Relaxed structures: Rb2Ni3S4

A uniaxial stress strained Rb2Ni3S4 along [010]. Positive strain is tensile. Indices refer to the conventional cell of the ordered crystal (Fmmm). The atoms and the rest of the lattice relaxed, so that the only stress is the imposed one.

Rb2Ni3S4 (Fmmm), relaxed in PBEsol (VASP):
{"group": "Fmmm", "cell": {"a": 5.808, "b": 9.859, "c": 13.572}, "sites": [["Ni", "4a", 0, 0, 0], ["Ni", "8e", 0.25, 0.25, 0], ["Rb", "8i", 0, 0, 0.3409], ["S", "16m", 0, 0.1676, 0.1047]]}

Rb2Ni3S4 (Fmmm), relaxed in vdW-DF-cx (SIESTA):
{"group": "Fmmm", "cell": {"a": 5.79, "b": 9.871, "c": 13.225}, "sites": [["Ni", "4a", 0, 0, 0], ["Ni", "8e", 0.25, 0.25, 0], ["Rb", "8i", 0, 0, 0.3413], ["S", "16m", 0, 0.1676, 0.1101]]}

Rb2Ni3S4 (Fmmm), -0.75% uniaxial strain along [010], relaxed in PBEsol (VASP):
{"group": "Fmmm", "cell": {"a": 5.826, "b": 9.784, "c": 13.605}, "sites": [["Ni", "4a", 0, 0, 0], ["Ni", "8e", 0.25, 0.25, 0], ["Rb", "8i", 0, 0, 0.3405], ["S", "16m", 0, 0.1684, 0.1046]]}

Rb2Ni3S4 (Fmmm), -0.75% uniaxial strain along [010], relaxed in vdW-DF-cx (SIESTA):
{"group": "Fmmm", "cell": {"a": 5.806, "b": 9.796, "c": 13.264}, "sites": [["Ni", "4a", 0, 0, 0], ["Ni", "8e", 0.25, 0.25, 0], ["Rb", "8i", 0, 0, 0.3408], ["S", "16m", 0, 0.1682, 0.11]]}

Rb2Ni3S4 (Fmmm), -1.5% uniaxial strain along [010], relaxed in PBEsol (VASP):
{"group": "Fmmm", "cell": {"a": 5.843, "b": 9.71, "c": 13.639}, "sites": [["Ni", "4a", 0, 0, 0], ["Ni", "8e", 0.25, 0.25, 0], ["Rb", "8i", 0, 0, 0.34], ["S", "16m", 0, 0.1691, 0.1045]]}

Rb2Ni3S4 (Fmmm), -1.5% uniaxial strain along [010], relaxed in vdW-DF-cx (SIESTA):
{"group": "Fmmm", "cell": {"a": 5.822, "b": 9.722, "c": 13.304}, "sites": [["Ni", "4a", 0, 0, 0], ["Ni", "8e", 0.25, 0.25, 0], ["Rb", "8i", 0, 0, 0.3403], ["S", "16m", 0, 0.1689, 0.1098]]}

Rb2Ni3S4 (Fmmm), -2.25% uniaxial strain along [010], relaxed in PBEsol (VASP) (doubtful):
{"group": "Fmmm", "cell": {"a": 5.861, "b": 9.637, "c": 13.676}, "sites": [["Ni", "4a", 0, 0, 0], ["Ni", "8e", 0.25, 0.25, 0], ["Rb", "8i", 0, 0, 0.3394], ["S", "16m", 0, 0.1698, 0.1044]]}

Rb2Ni3S4 (Fmmm), -2.25% uniaxial strain along [010], relaxed in vdW-DF-cx (SIESTA):
{"group": "Fmmm", "cell": {"a": 5.84, "b": 9.648, "c": 13.348}, "sites": [["Ni", "4a", 0, 0, 0], ["Ni", "8e", 0.25, 0.25, 0], ["Rb", "8i", 0, 0, 0.3396], ["S", "16m", 0, 0.1696, 0.1096]]}

Rb2Ni3S4 (Fmmm), -2.25% uniaxial strain along [010], other dimensions held, relaxed in PBEsol (VASP):
{"group": "Fmmm", "cell": {"a": 5.808, "b": 9.637, "c": 13.573}, "sites": [["Ni", "4a", 0, 0, 0], ["Ni", "8e", 0.25, 0.25, 0], ["Rb", "8i", 0, 0, 0.3388], ["S", "16m", 0, 0.1692, 0.1055]]}

Rb2Ni3S4 (Fmmm), -2.25% uniaxial strain along [010], other dimensions held, relaxed in vdW-DF-cx (SIESTA):
{"group": "Fmmm", "cell": {"a": 5.791, "b": 9.648, "c": 13.224}, "sites": [["Ni", "4a", 0, 0, 0], ["Ni", "8e", 0.25, 0.25, 0], ["Rb", "8i", 0, 0, 0.3397], ["S", "16m", 0, 0.1691, 0.1109]]}
